Relaxed structures: AgInTe2

Biaxial strain was applied to AgInTe2 in the (110) plane. Positive strain is tensile. Indices refer to the conventional cell of the ordered crystal (I-42m). The atoms and the rest of the lattice relaxed, so that the only stress is the imposed one.

AgInTe2 (I-42m), relaxed in GAM (VASP):
{"group": "I-42m", "cell": {"a": 6.543, "c": 15.029}, "sites": [["Ag", "4e", 0, 0, 0.0993], ["In", "4d", 0, 0.5, 0.25], ["Te", "8i", 0.2143, 0.2143, 0.3673]]}

AgInTe2 (I-42m), relaxed in vdW-DF2 (SIESTA):
{"group": "I-42m", "cell": {"a": 6.635, "c": 14.544}, "sites": [["Ag", "4e", 0, 0, 0.0998], ["In", "4d", 0, 0.5, 0.25], ["Te", "8i", 0.2094, 0.2094, 0.3755]]}

AgInTe2 (I-42m), -1% biaxial strain in the (110) plane, relaxed in r2SCAN (our DFT code):
{"group": "Fmm2", "cell": {"a": 8.907, "b": 9.011, "c": 13.732}, "sites": [["Ag", "4a", 0, 0, 0.1028], ["Ag", "4a", 0, 0, 0.899], ["In", "8b", 0.25, 0.25, 0.2502], ["Te", "8c", 0, 0.21, 0.6234], ["Te", "8d", 0.2083, 0, 0.3754]]}

AgInTe2 (I-42m), -1% biaxial strain in the (110) plane, relaxed in PBEsol (our DFT code):
{"group": "Fmm2", "cell": {"a": 8.757, "b": 8.857, "c": 13.329}, "sites": [["Ag", "4a", 0, 0, 0.1047], ["Ag", "4a", 0, 0, 0.8977], ["In", "8b", 0.25, 0.25, 0.2501], ["Te", "8c", 0, 0.2059, 0.6182], ["Te", "8d", 0.2041, 0, 0.3804]]}

AgInTe2 (I-42m), -1% biaxial strain in the (110) plane, relaxed in vdW-DF2 (SIESTA):
{"group": "Fmm2", "cell": {"a": 9.29, "b": 9.405, "c": 14.372}, "sites": [["Ag", "4a", 0, 0, 0.1009], ["Ag", "4a", 0, 0, 0.9], ["In", "8b", 0.25, 0.25, 0.2503], ["Te", "8c", 0, 0.2092, 0.6225], ["Te", "8d", 0.2073, 0, 0.3767]]}

AgInTe2 (I-42m), -0.5% biaxial strain in the (110) plane, relaxed in r2SCAN (our DFT code):
{"group": "Fmm2", "cell": {"a": 8.952, "b": 9.003, "c": 13.802}, "sites": [["Ag", "4a", 0, 0, 0.1021], ["Ag", "4a", 0, 0, 0.8988], ["In", "8b", 0.25, 0.25, 0.2501], ["Te", "8c", 0, 0.2102, 0.6244], ["Te", "8d", 0.2093, 0, 0.375]]}

AgInTe2 (I-42m), -0.5% biaxial strain in the (110) plane, relaxed in PBEsol (our DFT code):
{"group": "Fmm2", "cell": {"a": 8.801, "b": 8.851, "c": 13.397}, "sites": [["Ag", "4a", 0, 0, 0.1037], ["Ag", "4a", 0, 0, 0.8974], ["In", "8b", 0.25, 0.25, 0.2501], ["Te", "8c", 0, 0.2061, 0.6194], ["Te", "8d", 0.2052, 0, 0.38]]}

AgInTe2 (I-42m), -0.5% biaxial strain in the (110) plane, relaxed in vdW-DF2 (SIESTA):
{"group": "Fmm2", "cell": {"a": 9.337, "b": 9.397, "c": 14.444}, "sites": [["Ag", "4a", 0, 0, 0.1007], ["Ag", "4a", 0, 0, 0.9004], ["In", "8b", 0.25, 0.25, 0.2501], ["Te", "8c", 0, 0.2093, 0.6234], ["Te", "8d", 0.2083, 0, 0.376]]}

AgInTe2 (I-42m), +0.5% biaxial strain in the (110) plane, relaxed in r2SCAN (our DFT code):
{"group": "Fmm2", "cell": {"a": 8.99, "b": 9.042, "c": 13.94}, "sites": [["Ag", "4a", 0, 0, 0.1014], ["Ag", "4a", 0, 0, 0.8993], ["In", "8b", 0.25, 0.25, 0.2501], ["Te", "8c", 0, 0.2115, 0.6259], ["Te", "8d", 0.2106, 0, 0.3736]]}

AgInTe2 (I-42m), +0.5% biaxial strain in the (110) plane, relaxed in PBEsol (our DFT code):
{"group": "Fmm2", "cell": {"a": 8.84, "b": 8.889, "c": 13.531}, "sites": [["Ag", "4a", 0, 0, 0.1028], ["Ag", "4a", 0, 0, 0.898], ["In", "8b", 0.25, 0.25, 0.2501], ["Te", "8c", 0, 0.2075, 0.621], ["Te", "8d", 0.2066, 0, 0.3785]]}

AgInTe2 (I-42m), +0.5% biaxial strain in the (110) plane, relaxed in vdW-DF2 (SIESTA):
{"group": "Fmm2", "cell": {"a": 9.378, "b": 9.431, "c": 14.589}, "sites": [["Ag", "4a", 0, 0, 0.0998], ["Ag", "4a", 0, 0, 0.9003], ["In", "8b", 0.25, 0.25, 0.2502], ["Te", "8c", 0, 0.2104, 0.6248], ["Te", "8d", 0.2095, 0, 0.3749]]}

AgInTe2 (I-42m), +1% biaxial strain in the (110) plane, relaxed in r2SCAN (our DFT code):
{"group": "Fmm2", "cell": {"a": 8.984, "b": 9.087, "c": 14.01}, "sites": [["Ag", "4a", 0, 0, 0.1015], ["Ag", "4a", 0, 0, 0.8998], ["In", "8b", 0.25, 0.25, 0.2503], ["Te", "8c", 0, 0.2126, 0.6264], ["Te", "8d", 0.2109, 0, 0.3727]]}

AgInTe2 (I-42m), +1% biaxial strain in the (110) plane, relaxed in PBEsol (our DFT code):
{"group": "Fmm2", "cell": {"a": 8.835, "b": 8.933, "c": 13.599}, "sites": [["Ag", "4a", 0, 0, 0.1028], ["Ag", "4a", 0, 0, 0.8986], ["In", "8b", 0.25, 0.25, 0.2503], ["Te", "8c", 0, 0.2087, 0.6215], ["Te", "8d", 0.2068, 0, 0.3775]]}

AgInTe2 (I-42m), +1% biaxial strain in the (110) plane, relaxed in GAM (VASP):
{"group": "Fmm2", "cell": {"a": 9.239, "b": 9.345, "c": 15.183}, "sites": [["Ag", "4a", 0, 0, 0.1], ["Ag", "4a", 0, 0, 0.9014], ["In", "8b", 0.25, 0.25, 0.2502], ["Te", "8c", 0, 0.2164, 0.6336], ["Te", "8d", 0.2147, 0, 0.3655]]}

AgInTe2 (I-42m), +1% biaxial strain in the (110) plane, relaxed in vdW-DF2 (SIESTA):
{"group": "Fmm2", "cell": {"a": 9.365, "b": 9.478, "c": 14.662}, "sites": [["Ag", "4a", 0, 0, 0.0998], ["Ag", "4a", 0, 0, 0.9011], ["In", "8b", 0.25, 0.25, 0.2503], ["Te", "8c", 0, 0.2114, 0.625], ["Te", "8d", 0.2095, 0, 0.3742]]}

AgInTe2 (I-42m), +1% biaxial strain in the (110) plane, other dimensions held, relaxed in r2SCAN (our DFT code):
{"group": "Fmm2", "cell": {"a": 8.997, "b": 9.087, "c": 14.01}, "sites": [["Ag", "4a", 0, 0, 0.1015], ["Ag", "4a", 0, 0, 0.8998], ["In", "8b", 0.25, 0.25, 0.2502], ["Te", "8c", 0, 0.2127, 0.6265], ["Te", "8d", 0.2111, 0, 0.3726]]}

AgInTe2 (I-42m), +1% biaxial strain in the (110) plane, other dimensions held, relaxed in PBEsol (our DFT code):
{"group": "Fmm2", "cell": {"a": 8.845, "b": 8.933, "c": 13.599}, "sites": [["Ag", "4a", 0, 0, 0.1027], ["Ag", "4a", 0, 0, 0.8985], ["In", "8b", 0.25, 0.25, 0.2502], ["Te", "8c", 0, 0.2087, 0.6216], ["Te", "8d", 0.207, 0, 0.3775]]}

AgInTe2 (I-42m), +1% biaxial strain in the (110) plane, other dimensions held, relaxed in vdW-DF2 (SIESTA):
{"group": "Fmm2", "cell": {"a": 9.384, "b": 9.478, "c": 14.662}, "sites": [["Ag", "4a", 0, 0, 0.0998], ["Ag", "4a", 0, 0, 0.9011], ["In", "8b", 0.25, 0.25, 0.2503], ["Te", "8c", 0, 0.2115, 0.6251], ["Te", "8d", 0.2099, 0, 0.3742]]}
